Relaxed structures: WMoGeSi3

Films of WMoGeSi3 with (010) faces were cut to different thicknesses. Each has the bulk's composition, and bare surfaces. Indices refer to the conventional cell of the ordered crystal (Amm2). The in-plane lattice was held at the bulk's, and all atoms relaxed.

The (010) surface of WMoGeSi3 (Amm2), 4.6 Å film, relaxed in r2SCAN (VASP):
12
Lattice="7.9074 0 0 0 4.5761 0 0 0 15.2822" pbc="T T F"
Ge 1.327 0 6.129
Si 6.525 0 6.374
Mo 7.864 2.288 6.467
Si 2.756 2.288 6.559
Si 5.223 2.288 6.649
W 3.981 0 6.836
W 0.027 0 8.446
Si 1.269 2.288 8.633
Si 6.709 2.288 8.723
Mo 3.911 2.288 8.816
Si 2.571 0 8.909
Ge 5.281 0 9.153

The (010) surface of WMoGeSi3 (Amm2), 4.6 Å film, relaxed in PBEsol (GPAW):
12
Lattice="7.9201 0 0 0 4.5604 0 0 0 15.2822" pbc="T T F"
Ge 1.341 0 6.14
Si 6.531 0 6.365
Mo 7.883 2.28 6.483
Si 2.745 2.28 6.556
Si 5.235 2.28 6.63
W 3.985 0 6.845
W 0.025 0 8.437
Si 1.275 2.28 8.652
Si 6.706 2.28 8.727
Mo 3.923 2.28 8.8
Si 2.571 0 8.917
Ge 5.301 0 9.143
